Tetragonal Ag3Cu from first principles

This crystal was modelled from Pd3Cu (I4/mmm) by replacing Pd by Ag.

The geometry is from r2SCAN (our DFT code, 500 eV cutoff) under symmetry constraints. Values from PBEsol (our DFT code) follow a separate relaxation.

Computing times, on virtual CPUs of a shared AMD EPYC server
Method | k-points | One run
r2SCAN (our DFT code) | 15×15×15 | 75 s on 1 CPU
PBEsol (our DFT code) | 15×15×15 | 55 s on 1 CPU
MGGAC (VASP) | 15×15×15 | not given
r2SCAN+rVV10 (our DFT code) | 15×15×15 | 46 s on 1 CPU
HSE06 (our DFT code) | 12×12×12 | 46 s on 12 CPUs
One run is the wall time to compute the 4-atom cell from scratch, at fixed geometry with those k-points, plus any analysis of its bands, orbitals and charges, which differs between methods.

The plasma energy is the unscreened one, from the bands' slopes on the Fermi surface, which was sampled on a fine grid of its own, and not on the k-mesh. It is not the plasmon's energy, which is shifted by transitions between bands. Among metals that have been measured, Drude fits to optical data mostly come within 10% of such values for simple and noble metals. They are up to about 40% lower for transition metals and their compounds, and lower still for strongly correlated ones. The mean over directions is a root mean square. The resistivity is only the part that phonons cause in a perfect, ordered crystal, by the Boltzmann equation with harmonic phonons and no thermal expansion. In tests, half of 74 compounds measured 1.1 to 2 times r2SCAN's value, or 1.2 to 2.1 times PBEsol's, in part from their defects. A quarter measured more, carbides often several times as much, and a few about a third less than was computed. The mean over directions is the inverse of the mean conductivity, and is near a polycrystal's value.

data_Ag3Cu
_symmetry_space_group_name_H-M 'I4/mmm'
_symmetry_Int_Tables_number 139
_cell_length_a 3.989
_cell_length_b 3.989
_cell_length_c 7.989
_cell_angle_alpha 90
_cell_angle_beta 90
_cell_angle_gamma 90
loop_
_atom_site_label
_atom_site_fract_x
_atom_site_fract_y
_atom_site_fract_z
Cu1 0 0 0.5
Ag1 0 0 0
Ag2 0 0.5 0.25

Property | r2SCAN | PBEsol
Formation energy (eV/atom) | 0.090 | 0.076
Volume per atom (Å³) | 15.89 | 15.40
Resistivity from phonons at 300 K (mean over directions), in μΩ cm | 2.26 | 2.06
Drude plasma energy (mean over directions), in eV | 9.04 | 8.93

It has no band gap in r2SCAN. It has none in HSE06 either.

At 0 K, r2SCAN finds no imaginary vibration in a supercell of 500 atoms. In r2SCAN it is unstable against its elements.